SrVBO4 (Ccc2)

The starting structure is that of CaAlBO4 (Ccc2), with Al replaced by V, and Ca replaced by Sr.

Method
VASP relaxed the atoms and the lattice in PBE+U, with PBE PAW potentials (B, O, V_pv, Sr_sv), a 520 eV cutoff, Gaussian smearing of 0.05 eV, U = 3.25 eV on V d and 3×3×4 k-points along the computed cell's own vectors. r2SCAN was run once at that geometry, with no U, from the same starting spins. The spins are collinear and spin–orbit coupling is left out, so no moment has an orbital part. An atom's moment is the part within a sphere round it, so the atoms' moments needn't add up to the cell's. In a test, such moments on V to Ni lay typically 0.2 to 0.4 μB from measured ordered moments. In a test, a search of spin orders like the one below ended with antiparallel spins for three in four known antiferromagnets, and with parallel ones for seven in eight ferromagnets.

Computing times, on virtual CPUs of a shared Intel Xeon server
Method | k-points | Work | Runs | Total CPU time
PBE+U (VASP) | 3×3×4 | 1 cell of 28 atoms, relaxed | 5 | 3.7 h
r2SCAN (VASP) | 3×3×4 | 1 cell of 28 atoms, fixed geometry | 1 | 78 min
A total includes any relaxation, mostly from another method's geometry, and further runs for band edges, spin states, other properties or references, whose cells and meshes can differ.

The PBE+U formation energy is against the pure elements, each relaxed by the same method but with no U on V. It includes the fitted corrections of Wang et al. (2021) that the Materials Project uses: −0.687 eV for each O and −1.700 eV for each V. In a test on known compounds, such values lay typically 0.05 eV per atom from measured enthalpies, and over 0.18 in one case of ten. It doesn't show whether the crystal is stable against other compounds.

Structure
The crystal is orthorhombic, Ccc2 (No. 37), with a = 8.841 Å, b = 16.236 Å, c = 6.175 Å. These and the sites are of the conventional cell, and the computed one has 28 atoms.

Element | Site | Position | Spin moment in PBE+U (μB) | Spin moment in r2SCAN (μB)
B | 8d | 0.2406, 0.6067, 0.4755 | 0.01 | 0.02
O | 8d | 0.1530, 0.6271, 0.2950 | 0.00 | 0.00
O | 8d | 0.0427, 0.2365, 0.4917 | −0.02 | −0.02
O | 8d | 0.3014, 0.1328, 0.1824 | −0.01 | −0.01
O | 8d | 0.1314, 0.0602, 0.9422 | 0.00 | 0.00
V | 8d | 0.0174, 0.3003, 0.2345 | 1.90 | 1.86
Sr | 8d | 0.1441, 0.0931, 0.5124 | 0.00 | 0.00

Results
Net spin moment of the 28-atom cell: PBE+U gives 8.00 μB, r2SCAN gives 8.00 μB
Formation energy: PBE+U gives −2.892 eV/atom
Volume: PBE+U gives 15.83 Å³ per atom

In PBE+U the state given has parallel spins, and a gap at the computed k-points. Its spins started with sizes of 3 μB on V. The crystal was first relaxed from a start with parallel spins, and two other patterns of signs were then tried at that geometry. The first state is the one given. The nearest other had antiparallel spins that cancel, and lay within 1 meV per atom of V of it, above or below. So small a difference leaves the true order open. The relaxation kept the symmetry of the atoms and their starting spins. Any distortions of under 0.02 Å were then averaged out.